Relaxed structures: NbCoAl

One point defect at a time was put into NbCoAl: Co-on-Al antisite (next to 4 Al, 2 Co and 6 Nb); Al-on-Co antisite (site 2 of 3); Nb vacancy (next to 7 Al, 5 Co and 4 Nb). The perfect cell has 36 atoms. Its lattice was held, and the atoms relaxed.

NbCoAl (Amm2), relaxed in r2SCAN:
{"group": "Amm2", "cell": {"a": 7.909, "b": 4.996, "c": 8.423}, "sites": [["Al", "4c", 0.238, 0, 0.3276], ["Al", "4e", 0.5, 0.2432, 0.9277], ["Co", "2a", 0, 0, 0.5074], ["Co", "2b", 0.5, 0, 0.1731], ["Co", "4d", 0, 0.2401, 0.7515], ["Nb", "4c", 0.1742, 0, 0.9997], ["Nb", "4c", 0.294, 0, 0.6694]]}

A neutral Co-on-Al antisite (next to 4 Al, 2 Co and 6 Nb) in NbCoAl (Amm2), 36-atom cell, relaxed in r2SCAN:
36
Lattice="7.9088 0 0 0 0 8.423 0 -7.4944 -4.2115" pbc="T T T"
Nb 1.39 -7.488 -4.202
Nb 6.519 -7.488 -4.202
Nb 2.359 -5.006 -2.773
Nb 5.549 -5.006 -2.773
Co 0 -6.217 -2.108
Co 0 -3.821 -2.082
Al 1.935 -7.436 -1.422
Al 5.974 -7.436 -1.422
Co 3.954 -6.27 -0.627
Al 3.954 -3.911 -0.647
Al 3.954 -1.239 -0.644
Nb 1.398 -5.005 0.004
Nb 6.511 -5.005 0.004
Co 0 -2.492 0.067
Nb 2.342 -7.46 1.409
Nb 5.567 -7.46 1.409
Nb 2.325 -2.493 1.428
Nb 5.583 -2.493 1.428
Co 3.954 -0.018 1.421
Co 3.954 -5.008 1.454
Co 0 -6.298 2.111
Co 0 -3.69 2.12
Co 0 -1.276 2.128
Al 1.881 -4.986 2.772
Al 6.028 -4.986 2.772
Al 3.954 -6.28 3.591
Al 3.954 -3.684 3.602
Al 3.954 -1.211 3.634
Nb 1.374 -2.489 4.205
Nb 6.535 -2.489 4.205
Co 0 -5.003 4.28
Co 0 -0.014 4.266
Co 3.954 -2.502 5.671
Co 0 -1.199 6.332
Al 1.883 -2.513 6.971
Al 6.026 -2.513 6.971

A neutral Co-on-Al antisite (next to 4 Al, 2 Co and 6 Nb) in NbCoAl (Amm2), 36-atom cell, relaxed in PBEsol:
36
Lattice="7.8761 0 0 0 0 8.3818 0 -7.4675 -4.1909" pbc="T T T"
Nb 1.379 -7.462 -4.181
Nb 6.497 -7.462 -4.181
Nb 2.343 -4.988 -2.76
Nb 5.533 -4.988 -2.76
Co 0 -6.191 -2.098
Co 0 -3.809 -2.074
Al 1.926 -7.41 -1.418
Al 5.95 -7.41 -1.418
Co 3.938 -6.248 -0.62
Al 3.938 -3.9 -0.643
Al 3.938 -1.235 -0.63
Nb 1.39 -4.987 0.004
Nb 6.486 -4.987 0.004
Co 0 -2.483 0.065
Nb 2.326 -7.432 1.402
Nb 5.551 -7.432 1.402
Co 3.938 -4.996 1.447
Nb 2.311 -2.484 1.419
Nb 5.565 -2.484 1.419
Co 3.938 -0.013 1.42
Co 0 -6.279 2.1
Co 0 -3.673 2.107
Co 0 -1.274 2.115
Al 1.873 -4.967 2.756
Al 6.003 -4.967 2.756
Al 3.938 -6.258 3.578
Al 3.938 -3.67 3.585
Al 3.938 -1.207 3.623
Nb 1.363 -2.481 4.184
Nb 6.513 -2.481 4.184
Co 0 -0.014 4.245
Co 0 -4.986 4.259
Co 3.938 -2.494 5.646
Co 0 -1.191 6.299
Al 1.876 -2.503 6.933
Al 6 -2.503 6.933

A neutral Al-on-Co antisite (site 2 of 3) in NbCoAl (Amm2), 36-atom cell, relaxed in r2SCAN:
{"group": "Amm2", "cell": {"a": 7.909, "b": 14.989, "c": 8.423}, "sites": [["Al", "2b", 0.5, 0, 0.1649], ["Al", "4c", 0.2299, 0, 0.3375], ["Al", "4e", 0.5, 0.0824, 0.9074], ["Al", "4e", 0.5, 0.0865, 0.4414], ["Al", "4e", 0.5, 0.248, 0.4269], ["Al", "8f", 0.2362, 0.1683, 0.8265], ["Co", "2a", 0, 0, 0.512], ["Co", "4d", 0, 0.0801, 0.7537], ["Co", "4d", 0, 0.0866, 0.2494], ["Co", "4d", 0, 0.1657, 0.007], ["Co", "4d", 0, 0.2455, 0.2502], ["Co", "4e", 0.5, 0.171, 0.6737], ["Nb", "4c", 0.1747, 0, 0.0018], ["Nb", "4c", 0.2898, 0, 0.6691], ["Nb", "8f", 0.1746, 0.1676, 0.5003], ["Nb", "8f", 0.2952, 0.166, 0.1691]]}

A neutral Al-on-Co antisite (site 2 of 3) in NbCoAl (Amm2), 36-atom cell, relaxed in PBEsol:
{"group": "Amm2", "cell": {"a": 7.876, "b": 14.935, "c": 8.382}, "sites": [["Al", "2b", 0.5, 0, 0.1648], ["Al", "4c", 0.2303, 0, 0.3373], ["Al", "4e", 0.5, 0.0822, 0.907], ["Al", "4e", 0.5, 0.0864, 0.4427], ["Al", "4e", 0.5, 0.2479, 0.4273], ["Al", "8f", 0.2363, 0.1683, 0.8261], ["Co", "2a", 0, 0, 0.5117], ["Co", "4d", 0, 0.0799, 0.7536], ["Co", "4d", 0, 0.0867, 0.2493], ["Co", "4d", 0, 0.1656, 0.007], ["Co", "4d", 0, 0.2452, 0.25], ["Co", "4e", 0.5, 0.1718, 0.6741], ["Nb", "4c", 0.1739, 0, 0.0018], ["Nb", "4c", 0.2888, 0, 0.6692], ["Nb", "8f", 0.1739, 0.1676, 0.5003], ["Nb", "8f", 0.2938, 0.1659, 0.169]]}

A neutral Nb vacancy (next to 7 Al, 5 Co and 4 Nb) in NbCoAl (Amm2), 36-atom cell, relaxed in r2SCAN:
35
Lattice="7.9088 0 0 0 0 8.423 0 -7.4944 -4.2115" pbc="T T T"
Nb 2.298 -5.005 -2.764
Nb 5.574 -4.983 -2.795
Co 7.888 -6.201 -2.125
Co 7.897 -3.813 -2.088
Al 1.863 -2.571 -1.375
Al 3.977 -6.214 -0.603
Al 3.982 -3.791 -0.592
Al 3.962 -1.232 -0.584
Nb 6.594 -4.942 -0.07
Nb 1.41 -5.166 0.135
Co 7.876 -2.514 0.052
Nb 6.565 0 0.068
Nb 2.298 -2.489 1.448
Nb 5.574 -2.511 1.417
Co 3.899 -4.97 1.479
Co 3.986 0 1.467
Co 7.899 -6.303 2.082
Co 7.897 -3.682 2.124
Co 7.888 -1.293 2.087
Al 1.874 0 2.642
Al 6.021 -5.018 2.72
Al 1.863 -4.923 2.837
Al 6.034 0 2.789
Al 3.962 -6.262 3.627
Al 3.982 -3.704 3.62
Al 3.977 -1.281 3.609
Nb 6.594 -2.553 4.142
Co 7.876 -4.98 4.264
Nb 1.41 -2.328 4.347
Co 0.009 0 4.264
Nb 5.614 0 5.63
Co 3.899 -2.525 5.69
Co 7.899 -1.192 6.293
Al 6.021 -2.476 6.931
Nb 1.358 0 8.215

A neutral Nb vacancy (next to 7 Al, 5 Co and 4 Nb) in NbCoAl (Amm2), 36-atom cell, relaxed in PBEsol:
35
Lattice="7.8761 0 0 0 0 8.3818 0 -7.4675 -4.1909" pbc="T T T"
Nb 2.29 -4.985 -2.756
Nb 5.558 -4.967 -2.778
Co 7.86 -6.177 -2.115
Co 7.87 -3.8 -2.081
Al 1.862 -2.541 -1.391
Al 3.952 -6.191 -0.583
Al 3.959 -3.777 -0.588
Al 3.944 -1.225 -0.578
Nb 6.557 -4.928 -0.058
Nb 1.384 -5.126 0.108
Co 7.855 -2.505 0.05
Nb 6.529 0 0.061
Nb 2.29 -2.482 1.435
Nb 5.558 -2.5 1.412
Co 3.897 -4.943 1.474
Co 3.968 0 1.466
Co 7.866 -6.286 2.069
Co 7.87 -3.667 2.11
Co 7.86 -1.29 2.076
Al 1.87 0 2.638
Al 6 -4.997 2.711
Al 1.862 -4.926 2.8
Al 6.007 0 2.774
Al 3.944 -6.242 3.613
Al 3.959 -3.691 3.603
Al 3.952 -1.276 3.607
Nb 6.557 -2.54 4.133
Co 7.855 -4.962 4.241
Co 0.008 0 4.244
Nb 1.384 -2.342 4.299
Nb 5.594 0 5.607
Co 3.897 -2.524 5.665
Co 7.866 -1.181 6.26
Al 6 -2.47 6.902
Nb 1.339 0 8.204
